Crystal record: IrGe (P63/mmc)

IrGe was modelled from IrGe (Pnma) by relaxing it anew from the NiAs type structure.

We optimised the atoms and lattice with plane-wave r2SCAN in our DFT code, keeping the symmetry. We then ran RPA@r2SCAN (VASP) on the result. For comparison we relaxed it with the hybrid HSE06 (our DFT code).

Computing times, on virtual CPUs of a shared AMD EPYC server
Method | k-points | One run
r2SCAN (our DFT code) | 12×12×7 | 24 s on 1 CPU
r2SCAN (GPAW) | 12×12×7 | not given
SCAN (VASP) | 12×12×7 | not given
MVS (VASP) | 12×12×7 | not given
HSE06 (our DFT code) | 10×10×6 | 28 s on 4 CPUs
HSEsol (our DFT code) | 10×10×6 | 26 s on 4 CPUs
RPA@r2SCAN (VASP) | n/a | not given
One run is the wall time to compute the 4-atom cell from scratch, at fixed geometry with those k-points, plus any analysis of its bands, orbitals and charges, which differs between methods. The RPA's time for a cell covers about twenty starts of its program, on the primitive cell and several k-meshes, which count as one run.

A machine-learned potential finds that this structure, once disturbed, distorts and gains at least 51 meV per atom. The RPA's numerical error is about 5 meV per atom in a crystal with a clear gap and 15 in one without, or at times three times that, so it doesn't resolve smaller differences. HSE06 tends to make a metal's bands too wide and its moments too large, so a GGA is often nearer to measurement. The density of states is a broadened average over interpolated bands, and can be 20% or more from the value at the Fermi level itself.

The crystal is hexagonal (P63/mmc). Its primitive cell in POSCAR format:
IrGe
1.0
3.6873 0 0
-1.8436 3.1933 0
0 0 5.4912
Ir Ge
2 2
Direct
0 0 0
0 0 0.5
0.3333 0.6667 0.25
0.6667 0.3333 0.75

Method | Formation energy (eV/atom) | Volume per atom (Å³) | Bulk modulus (GPa) | Density of states at E_F (states/eV per atom)
r2SCAN | −0.274 | 16.16 | n/a | 0.34
HSE06 | −0.366 | 16.01 | 213 | 0.29
RPA@r2SCAN | −0.246 | n/a | n/a | n/a

It has no band gap in r2SCAN. It has none in HSE06 or HSEsol either.

A sample of this composition has been made, with a cell that fits Pnma (Hirai et al., 2013).

At 0 K, HSE06 finds no imaginary vibration at the zone centre, though the machine-learned potential PET-OMAD-S finds it unstable, with imaginary vibration in a supercell of 32 atoms (down to 74i cm⁻¹). In r2SCAN another structure, of space group Pnma, lies 57 meV/atom lower. In RPA@r2SCAN (VASP), at the r2SCAN geometry, another structure, of space group Pnma, lies 69 meV/atom lower.